Relaxed structures: CrMnO4

A uniaxial stress strained CrMnO4 along [001]. Positive strain is tensile. Indices refer to the conventional cell of the ordered crystal (Cmmm). On the tetragonal axes of the simpler crystal in which Cr and Mn aren't told apart, [001] is of the type <001>. The atoms and the rest of the lattice relaxed, so that the only stress is the imposed one.

CrMnO4 (Cmmm), +0.8% uniaxial strain along [001], spin-polarized, relaxed in PBE (VASP):
{"group": "Cmmm", "cell": {"a": 6.269, "b": 6.275, "c": 2.913}, "sites": [["Cr", "2c", 0, 0.5, 0.5], ["Mn", "2a", 0, 0, 0], ["O", "4g", 0.1953, 0.5, 0], ["O", "4j", 0, 0.195, 0.5]]}

CrMnO4 (Cmmm), +1.6% uniaxial strain along [001], spin-polarized, relaxed in PBE (VASP):
{"group": "Cmmm", "cell": {"a": 6.255, "b": 6.259, "c": 2.936}, "sites": [["Cr", "2c", 0, 0.5, 0.5], ["Mn", "2a", 0, 0, 0], ["O", "4g", 0.195, 0.5, 0], ["O", "4j", 0, 0.1947, 0.5]]}

CrMnO4 (Cmmm), +2.4% uniaxial strain along [001], spin-polarized, relaxed in PBE (VASP):
{"group": "Cmmm", "cell": {"a": 6.241, "b": 6.243, "c": 2.959}, "sites": [["Cr", "2c", 0, 0.5, 0.5], ["Mn", "2a", 0, 0, 0], ["O", "4g", 0.1946, 0.5, 0], ["O", "4j", 0, 0.1944, 0.5]]}

CrMnO4 (Cmmm), +2.4% uniaxial strain along [001], other dimensions held, spin-polarized, relaxed in PBE (VASP):
{"group": "Cmmm", "cell": {"a": 6.284, "b": 6.291, "c": 2.959}, "sites": [["Cr", "2c", 0, 0.5, 0.5], ["Mn", "2a", 0, 0, 0], ["O", "4g", 0.1944, 0.5, 0], ["O", "4j", 0, 0.1942, 0.5]]}
